Relaxed structures: Nb2WMo4

In Nb2WMo4, one Nb atom in 8 (site 1 of 2) was replaced by Sn or Ta. All runs used one cell of 28 atoms, in which the atoms and the lattice relaxed.

Nb2WMo4 (R3m), relaxed in r2SCAN+SOC:
{"group": "R3m", "cell": {"a": 4.512, "c": 19.363}, "sites": [["Mo", "3a", 0, 0, 0.1439], ["Mo", "3a", 0, 0, 0.2852], ["Mo", "3a", 0, 0, 0.7145], ["Mo", "3a", 0, 0, 0], ["Nb", "3a", 0, 0, 0.4274], ["Nb", "3a", 0, 0, 0.5733], ["W", "3a", 0, 0, 0.8557]]}

Nb2WMo4 (R3m), relaxed in HSE06:
{"group": "R3m", "cell": {"a": 4.489, "c": 19.296}, "sites": [["Mo", "3a", 0, 0, 0.2856], ["Mo", "3a", 0, 0, 0.7148], ["Mo", "3a", 0, 0, 0.856], ["Mo", "3a", 0, 0, 0.9999], ["Nb", "3a", 0, 0, 0.4265], ["Nb", "3a", 0, 0, 0.5727], ["W", "3a", 0, 0, 0.1445]]}

Nb2WMo4 (R3m), relaxed in HISS:
{"group": "R3m", "cell": {"a": 4.478, "c": 19.305}, "sites": [["Mo", "3a", 0, 0, 0.0001], ["Mo", "3a", 0, 0, 0.1443], ["Mo", "3a", 0, 0, 0.2851], ["Mo", "3a", 0, 0, 0.7143], ["Nb", "3a", 0, 0, 0.4273], ["Nb", "3a", 0, 0, 0.5738], ["W", "3a", 0, 0, 0.8551]]}

Sn substituting for Nb (site 1 of 2) in Nb2WMo4 (R3m), 1 in 8, relaxed in r2SCAN:
{"group": "R3m", "cell": {"a": 9.029, "c": 19.428}, "sites": [["Mo", "3a", 0, 0, 0.0006], ["Mo", "3a", 0, 0, 0.2852], ["Mo", "3a", 0, 0, 0.7183], ["Mo", "3a", 0, 0, 0.8559], ["Mo", "9b", 0.0048, 0.5024, 0.8548], ["Mo", "9b", 0.1672, 0.3344, 0.0481], ["Mo", "9b", 0.1679, 0.3358, 0.3326], ["Mo", "9b", 0.1697, 0.3394, 0.6199], ["Nb", "3a", 0, 0, 0.424], ["Nb", "9b", 0.0003, 0.5002, 0.4267], ["Nb", "9b", 0.1667, 0.3334, 0.9061], ["Sn", "3a", 0, 0, 0.5729], ["W", "3a", 0, 0, 0.1434], ["W", "9b", 0.0018, 0.5009, 0.1451]]}

Sn substituting for Nb (site 1 of 2) in Nb2WMo4 (R3m), 1 in 8, relaxed in PBEsol:
{"group": "R3m", "cell": {"a": 8.97, "c": 19.286}, "sites": [["Mo", "3a", 0, 0, 0.0006], ["Mo", "3a", 0, 0, 0.2851], ["Mo", "3a", 0, 0, 0.7183], ["Mo", "3a", 0, 0, 0.8563], ["Mo", "9b", 0.005, 0.5025, 0.8549], ["Mo", "9b", 0.1672, 0.3344, 0.048], ["Mo", "9b", 0.1678, 0.3355, 0.3326], ["Mo", "9b", 0.1698, 0.3396, 0.62], ["Nb", "3a", 0, 0, 0.4239], ["Nb", "9b", 0.0004, 0.5002, 0.4268], ["Nb", "9b", 0.1667, 0.3334, 0.906], ["Sn", "3a", 0, 0, 0.5729], ["W", "3a", 0, 0, 0.1432], ["W", "9b", 0.0016, 0.5008, 0.1448]]}

Sn substituting for Nb (site 1 of 2) in Nb2WMo4 (R3m), 1 in 8, relaxed in r2SCAN+SOC:
{"group": "R3m", "cell": {"a": 9.03, "c": 19.428}, "sites": [["Mo", "3a", 0, 0, 0.0006], ["Mo", "3a", 0, 0, 0.2851], ["Mo", "3a", 0, 0, 0.7183], ["Mo", "3a", 0, 0, 0.8559], ["Mo", "9b", 0.0048, 0.5024, 0.8548], ["Mo", "9b", 0.1672, 0.3345, 0.0481], ["Mo", "9b", 0.1679, 0.3357, 0.3327], ["Mo", "9b", 0.1697, 0.3394, 0.6199], ["Nb", "3a", 0, 0, 0.424], ["Nb", "9b", 0.0003, 0.5002, 0.4267], ["Nb", "9b", 0.1667, 0.3334, 0.906], ["Sn", "3a", 0, 0, 0.5729], ["W", "3a", 0, 0, 0.1434], ["W", "9b", 0.0018, 0.5009, 0.1451]]}

Sn substituting for Nb (site 1 of 2) in Nb2WMo4 (R3m), 1 in 8, relaxed in HSE06:
{"group": "R3m", "cell": {"a": 8.983, "c": 19.371}, "sites": [["Mo", "3a", 0, 0, 0.0004], ["Mo", "3a", 0, 0, 0.2854], ["Mo", "3a", 0, 0, 0.7183], ["Mo", "3a", 0, 0, 0.8556], ["Mo", "9b", 0.0049, 0.5024, 0.8548], ["Mo", "9b", 0.1673, 0.3345, 0.0482], ["Mo", "9b", 0.1679, 0.3359, 0.3325], ["Mo", "9b", 0.1697, 0.3394, 0.6199], ["Nb", "3a", 0, 0, 0.4238], ["Nb", "9b", 0.0002, 0.5001, 0.4264], ["Nb", "9b", 0.1668, 0.3335, 0.9061], ["Sn", "3a", 0, 0, 0.573], ["W", "3a", 0, 0, 0.1437], ["W", "9b", 0.0018, 0.5009, 0.1454]]}

Ta substituting for Nb (site 1 of 2) in Nb2WMo4 (R3m), 1 in 8, relaxed in r2SCAN:
{"group": "R3m", "cell": {"a": 9.022, "c": 19.367}, "sites": [["Mo", "3a", 0, 0, 0.0001], ["Mo", "3a", 0, 0, 0.2855], ["Mo", "3a", 0, 0, 0.715], ["Mo", "3a", 0, 0, 0.8561], ["Mo", "9b", 0.0001, 0.5001, 0.856], ["Mo", "9b", 0.1667, 0.3334, 0.048], ["Mo", "9b", 0.1668, 0.3337, 0.619], ["Mo", "9b", 0.167, 0.3341, 0.3332], ["Nb", "3a", 0, 0, 0.4263], ["Nb", "9b", 0.0001, 0.5, 0.4268], ["Nb", "9b", 0.1667, 0.3333, 0.9059], ["Ta", "3a", 0, 0, 0.5726], ["W", "3a", 0, 0, 0.1442], ["W", "9b", 0.0007, 0.5003, 0.1444]]}

Ta substituting for Nb (site 1 of 2) in Nb2WMo4 (R3m), 1 in 8, relaxed in PBEsol:
{"group": "R3m", "cell": {"a": 8.964, "c": 19.227}, "sites": [["Mo", "3a", 0, 0, 0.0001], ["Mo", "3a", 0, 0, 0.2856], ["Mo", "3a", 0, 0, 0.715], ["Mo", "3a", 0, 0, 0.8563], ["Mo", "9b", 0.0002, 0.5001, 0.8562], ["Mo", "9b", 0.1667, 0.3334, 0.048], ["Mo", "9b", 0.1669, 0.3338, 0.619], ["Mo", "9b", 0.167, 0.3339, 0.3331], ["Nb", "3a", 0, 0, 0.4265], ["Nb", "9b", 0.0001, 0.5, 0.4269], ["Nb", "9b", 0.1667, 0.3333, 0.9059], ["Ta", "3a", 0, 0, 0.5726], ["W", "3a", 0, 0, 0.144], ["W", "9b", 0.0005, 0.5003, 0.1442]]}

Ta substituting for Nb (site 1 of 2) in Nb2WMo4 (R3m), 1 in 8, relaxed in r2SCAN+SOC:
{"group": "R3m", "cell": {"a": 9.023, "c": 19.366}, "sites": [["Mo", "3a", 0, 0, 0.0002], ["Mo", "3a", 0, 0, 0.2855], ["Mo", "3a", 0, 0, 0.715], ["Mo", "3a", 0, 0, 0.8561], ["Mo", "9b", 0.0001, 0.5001, 0.856], ["Mo", "9b", 0.1667, 0.3334, 0.0481], ["Mo", "9b", 0.1668, 0.3336, 0.619], ["Mo", "9b", 0.1671, 0.3341, 0.3332], ["Nb", "3a", 0, 0, 0.4263], ["Nb", "9b", 0.0001, 0.5, 0.4268], ["Nb", "9b", 0.1667, 0.3333, 0.9059], ["Ta", "3a", 0, 0, 0.5725], ["W", "3a", 0, 0, 0.1442], ["W", "9b", 0.0007, 0.5004, 0.1445]]}

Ta substituting for Nb (site 1 of 2) in Nb2WMo4 (R3m), 1 in 8, relaxed in HSE06:
{"group": "R3m", "cell": {"a": 8.978, "c": 19.302}, "sites": [["Mo", "3a", 0, 0, 0.2856], ["Mo", "3a", 0, 0, 0.7152], ["Mo", "3a", 0, 0, 0.856], ["Mo", "3a", 0, 0, 0], ["Mo", "9b", 0.0004, 0.5002, 0.8559], ["Mo", "9b", 0.1667, 0.3334, 0.0481], ["Mo", "9b", 0.167, 0.3339, 0.6191], ["Mo", "9b", 0.167, 0.334, 0.3331], ["Nb", "3a", 0, 0, 0.426], ["Nb", "9b", 0, 0.5, 0.4265], ["Nb", "9b", 0.1667, 0.3334, 0.906], ["Ta", "3a", 0, 0, 0.5727], ["W", "3a", 0, 0, 0.1444], ["W", "9b", 0.0006, 0.5003, 0.1447]]}

Ta substituting for Nb (site 1 of 2) in Nb2WMo4 (R3m), 1 in 8, relaxed in HISS:
{"group": "R3m", "cell": {"a": 8.952, "c": 19.326}, "sites": [["Mo", "3a", 0, 0, 0.2856], ["Mo", "3a", 0, 0, 0.7152], ["Mo", "3a", 0, 0, 0.8557], ["Mo", "3a", 0, 0, 0], ["Mo", "9b", 0.0004, 0.5002, 0.8556], ["Mo", "9b", 0.1667, 0.3334, 0.0482], ["Mo", "9b", 0.167, 0.334, 0.6191], ["Mo", "9b", 0.167, 0.3341, 0.333], ["Nb", "3a", 0, 0, 0.4257], ["Nb", "9b", 0, 0.5, 0.4263], ["Nb", "9b", 0.1667, 0.3334, 0.9061], ["Ta", "3a", 0, 0, 0.5727], ["W", "3a", 0, 0, 0.1448], ["W", "9b", 0.0007, 0.5004, 0.1452]]}
